Relaxed structures: FeCoGa

Films of FeCoGa with (100) faces were cut to different thicknesses. Each has the bulk's composition, and bare surfaces. The in-plane lattice was held at the bulk's, and all atoms relaxed.

FeCoGa (I4mm), spin-polarized, relaxed in PBEsol:
{"group": "I4mm", "cell": {"a": 2.84, "c": 8.579}, "sites": [["Co", "2a", 0, 0, 0.6547], ["Fe", "2a", 0, 0, 0.9991], ["Ga", "2a", 0, 0, 0.3233]]}

FeCoGa (I4mm), spin-polarized, relaxed in r2SCAN (doubtful):
{"group": "I4mm", "cell": {"a": 2.927, "c": 8.51}, "sites": [["Co", "2a", 0, 0, 0.6507], ["Fe", "2a", 0, 0, 0.0037], ["Ga", "2a", 0, 0, 0.3227]]}

The (100) surface of FeCoGa (I4mm), 4.3 Å film, spin-polarized, relaxed in PBEsol:
9
Lattice="8.579 0 0 0 2.8401 0 0 0 15.838" pbc="T T F"
Ga 7.153 1.42 6.206
Co 1.061 1.42 6.605
Fe 4.432 1.42 6.779
Ga 2.613 0 7.919
Co 5.982 0 7.919
Fe 8.42 0 7.919
Fe 4.432 1.42 9.059
Co 1.061 1.42 9.233
Ga 7.153 1.42 9.632

The (100) surface of FeCoGa (I4mm), 4.3 Å film, spin-polarized, relaxed in r2SCAN:
9
Lattice="8.5107 0 0 0 2.9273 0 0 0 15.838" pbc="T T F"
Ga 7.093 1.464 6.279
Co 1.085 1.464 6.532
Fe 4.379 1.464 6.739
Ga 2.564 0 7.919
Co 5.836 0 7.919
Fe 8.455 0 7.919
Fe 4.379 1.464 9.099
Co 1.085 1.464 9.306
Ga 7.093 1.464 9.559

The (100) surface of FeCoGa (I4mm), 5.7 Å film, spin-polarized, relaxed in PBEsol:
12
Lattice="8.579 0 0 0 2.8401 0 0 0 17.257" pbc="T T F"
Ga 7.113 1.42 6.376
Co 0.84 1.42 6.728
Fe 4.696 1.42 6.766
Ga 2.701 0 7.272
Co 5.92 0 8.105
Fe 8.363 0 8.201
Fe 4.074 1.42 9.056
Co 1.631 1.42 9.152
Ga 6.99 1.42 9.985
Fe 0.407 0 10.491
Co 5.129 0 10.529
Ga 2.824 0 10.881

The (100) surface of FeCoGa (I4mm), 5.7 Å film, spin-polarized, relaxed in r2SCAN:
12
Lattice="8.5107 0 0 0 2.9273 0 0 0 17.257" pbc="T T F"
Ga 7.05 1.464 6.348
Co 0.896 1.464 6.592
Fe 4.595 1.464 6.665
Ga 2.649 0 7.43
Co 5.812 0 8.008
Fe 8.396 0 8.091
Co 1.557 1.464 9.249
Fe 4.141 1.464 9.166
Ga 6.904 1.464 9.827
Fe 0.34 0 10.592
Co 5.151 0 10.665
Ga 2.794 0 10.909

The (100) surface of FeCoGa (I4mm), 7.1 Å film, spin-polarized, relaxed in PBEsol:
15
Lattice="8.579 0 0 0 2.8401 0 0 0 18.676" pbc="T T F"
Ga 7.125 1.42 6.4
Co 1.035 1.42 6.637
Fe 4.523 1.42 6.552
Ga 2.753 0 7.652
Co 5.637 0 7.926
Fe 8.556 0 8.044
Co 1.502 1.42 9.338
Fe 4.181 1.42 9.338
Ga 6.999 1.42 9.338
Fe 8.556 0 10.632
Co 5.637 0 10.75
Ga 2.753 0 11.024
Co 1.035 1.42 12.039
Fe 4.523 1.42 12.124
Ga 7.125 1.42 12.276

The (100) surface of FeCoGa (I4mm), 7.1 Å film, spin-polarized, relaxed in r2SCAN:
15
Lattice="8.5107 0 0 0 2.9273 0 0 0 18.676" pbc="T T F"
Fe 4.526 1.464 6.349
Ga 7.049 1.464 6.461
Co 1.026 1.464 6.563
Ga 2.765 0 7.528
Co 5.47 0 7.895
Fe 0.042 0 8.073
Co 1.642 1.464 9.338
Fe 4.101 1.464 9.338
Ga 6.845 1.464 9.338
Fe 0.042 0 10.603
Co 5.47 0 10.781
Ga 2.765 0 11.148
Co 1.026 1.464 12.113
Ga 7.049 1.464 12.215
Fe 4.526 1.464 12.327
